Orthorhombic SrMgZn2F8 from first principles

The starting structure is a calculated one from the Alexandria database (agm004896410).

The geometry is from r2SCAN (our DFT code, 500 eV cutoff) under symmetry constraints. Single-point runs followed with the hybrid HSE06 (our DFT code). Values from PBEsol (our DFT code) follow a separate relaxation.

Computing times, on virtual CPUs of a shared AMD EPYC server
Method | k-points | One run
r2SCAN (our DFT code) | 5×5×4 | 40 s on 1 CPU
PBEsol (our DFT code) | 5×5×4 | 31 s on 1 CPU
GLLB-SC (GPAW) | 5×5×4 | not given
TASK (VASP) | 5×5×4 | not given
B1WC (VASP) | 3×3×2 | not given
HSE06 (our DFT code) | 3×3×2 | 31 s on 1 CPU
HSE06+BSE (VASP) | 4×4×3 | not given
One run is the wall time to compute the 12-atom cell from scratch, at fixed geometry with those k-points, plus any analysis of its bands, orbitals and charges, which differs between methods. The time of a method with +BSE in its name includes its semilocal bands and screening, but not the run whose gap it borrows.

data_SrMgZn2F8
_symmetry_space_group_name_H-M 'Cmmm'
_symmetry_Int_Tables_number 65
_cell_length_a 6.692
_cell_length_b 7.031
_cell_length_c 6.648
_cell_angle_alpha 90
_cell_angle_beta 90
_cell_angle_gamma 90
loop_
_atom_site_label
_atom_site_fract_x
_atom_site_fract_y
_atom_site_fract_z
F1 0 0.3315 0
F2 0 0.2968 0.5
F3 0.2068 0 0.2885
Mg1 0 0 0.5
Zn1 0 0.5 0.2671
Sr1 0 0 0

Sr has 6 F at 2.33 to 2.36 Å; Mg has 6 F at 1.97 to 2.09 Å; Zn has 6 F at 1.97 to 2.13 Å.

At 0 K, r2SCAN finds it unstable, with imaginary vibration at the zone centre (down to 36i cm⁻¹).

Property | Method and value
Band gap (eV) | r2SCAN gives 5.53, HSE06 gives 7.28, PBEsol gives 4.72
Formation energy (eV/atom) | r2SCAN gives −3.236, PBEsol gives −2.954
Volume per atom (Å³) | r2SCAN gives 13.03, PBEsol gives 13.06
Bulk modulus (GPa) | PBEsol gives 90
Harmonic-mean electron mass (m_e) | r2SCAN gives 0.527, PBEsol gives 0.511
Mean electronic permittivity | r2SCAN gives 2.19, PBEsol gives 2.33

In r2SCAN the gap is indirect; the valence edge is mainly F p and Zn d. r2SCAN+D4 in our DFT code has no result, as its dispersion term jumps near this geometry. TASK in the program GPAW has no result, as it didn't converge within the allowed steps. Excitons were added by the Bethe-Salpeter equation (HSE06+BSE, in VASP), on PBEsol bands moved rigidly to the gap of HSE06. In tests, such excitons' binding energies lay up to 35% above those of published calculations. The ions are held still. In a polar crystal their screening weakens the real binding, at times severalfold if it is well under 1 eV. The equation's k-mesh and limited bands can put its refractive index 5% off, or 10% near the absorption edge. HSE06's gap is often 1 to 3 eV too narrow in a wide-gap crystal, and about 1 eV in a thin film, which puts the excitons too low by as much, and an index up to 15% too high. In HSE06+BSE, the lowest direct exciton's binding energy is 1.98 eV and the mean refractive index at 589 nm is 1.53. The binding energy counts from the smallest direct gap, and that exciton is dark or weak.